Fe2AlSi2 (P-3m1)

Fe2AlSi2 was modelled from Co2AlSi2 (P-3m1) by replacing Co by Ni, then replacing Ni by Fe.

r2SCAN: meta-GGA DFT (our DFT code), gave the structure
HSE06: hybrid DFT (our DFT code), relaxed for itself
PBEsol: plane-wave DFT (our DFT code), relaxed for itself

Computing times, on virtual CPUs of a shared AMD EPYC server
Method | k-points | One run
r2SCAN (our DFT code) | 12×12×9 | 31 s on 1 CPU
PBEsol (our DFT code) | 12×12×9 | 20 s on 1 CPU
r2SCAN+rVV10 (our DFT code) | 12×12×9 | 20 s on 1 CPU
OFR2 (VASP) | 12×12×9 | not given
HSE06 (our DFT code) | 10×10×7 | 25 s on 4 CPUs
HISS (our DFT code) | 10×10×7 | 40 s on 4 CPUs
RPA@r2SCAN (VASP) | n/a | not given
One run is the wall time to compute the 5-atom cell from scratch, at fixed geometry with those k-points, plus any analysis of its bands, orbitals and charges, which differs between methods. The RPA's time for a cell covers about twenty starts of its program, on the primitive cell and several k-meshes, which count as one run.

The properties listed below are for a state with no moment on Fe. HSE06 tends to make a metal's bands too wide and its moments too large, so a GGA is often nearer to measurement. The density of states is a broadened average over interpolated bands, and can be 20% or more from the value at the Fermi level itself.

data_Fe2AlSi2
_symmetry_space_group_name_H-M 'P-3m1'
_symmetry_Int_Tables_number 164
_cell_length_a 3.92
_cell_length_b 3.92
_cell_length_c 4.592
_cell_angle_alpha 90
_cell_angle_beta 90
_cell_angle_gamma 120
loop_
_atom_site_label
_atom_site_fract_x
_atom_site_fract_y
_atom_site_fract_z
Al1 0 0 0
Si1 0.6667 0.3333 0.3515
Fe1 0.3333 0.6667 0.156

Property | Method and value
Formation energy (eV/atom) | r2SCAN gives −0.110, HSE06 gives 0.239, PBEsol gives −0.414
Volume per atom (Å³) | r2SCAN gives 12.22, HSE06 gives 11.99, PBEsol gives 12.21
Bulk modulus (GPa) | PBEsol gives 192
Density of states at E_F (states/eV per atom) | r2SCAN gives 0.86, HSE06 gives 0.64, PBEsol gives 0.87
Shear modulus (GPa) | PBEsol gives 90
Debye temperature from elasticity (K) | PBEsol gives 595

It has no band gap in r2SCAN, and the states at the Fermi level are mainly Fe d. It has none in HSE06 or HISS either.

At 0 K, r2SCAN finds no imaginary vibration at the zone centre, though HSE06 finds it unstable against strain. The RPA's numerical error is about 5 meV per atom in a crystal with a clear gap and 15 in one without, or at times three times that, so it doesn't resolve smaller differences. Its formation energies count from magnetic elements whose own energies can be 0.1 to 0.2 eV per atom off. In RPA@r2SCAN (VASP), at the r2SCAN geometry, this crystal's formation energy from the elements is −0.172 eV/atom.